NbTa2Si6 (C2/m)

This crystal was derived from NbW2Si6 (C2/m; itself made from WSi2 by substitution) by replacing W by Ta.

The geometry is from PBE (VASP, 500 eV cutoff) under symmetry constraints. Values from the machine-learned potential PET-MAD-S 1.6 follow a separate relaxation.

Computing times, on virtual CPUs of a shared server
Method | k-points | One run
PBE (VASP) | 10×10×4 | not given
r2SCAN (GPAW) | 10×10×4 | 3.9 min on 8 CPUs
PET-MAD-S 1.6 | n/a | under 1 s on 1 CPU
One run is the wall time to compute the 9-atom cell from scratch, at fixed geometry with those k-points, plus any analysis of its bands, orbitals and charges, which differs between methods.

The density of states is a broadened average over interpolated bands, and can be 20% or more from the value at the Fermi level itself.

Method | Formation energy (eV/atom) | Volume per atom (Å³) | Bulk modulus (GPa) | Density of states at E_F (states/eV per atom)
PBE | −0.420 | 14.78 | n/a | 0.29
PET-MAD-S 1.6 | −0.399 | 14.38 | 153 | n/a

It has no band gap in PBE, and the states at the Fermi level are mainly Ta d, Nb d and Si p.

At 0 K, PET-MAD-S 1.6 finds no imaginary vibration in a supercell of 36 atoms.

The crystal is monoclinic (C2/m). Its primitive cell in fractional coordinates:
a, b, c = 4.724, 4.724, 9.832 Å; α, β, γ = 110.32°, 110.32°, 40.74°
Si 0.3317 0.3317 0.778
Si 0.6685 0.6685 0.8898
Si 0.3315 0.3315 0.1102
Si 0.6683 0.6683 0.222
Si 0.3312 0.3312 0.4435
Si 0.6688 0.6688 0.5565
Nb 0 0 0
Ta 0.9997 0.9997 0.666
Ta 0.0003 0.0003 0.334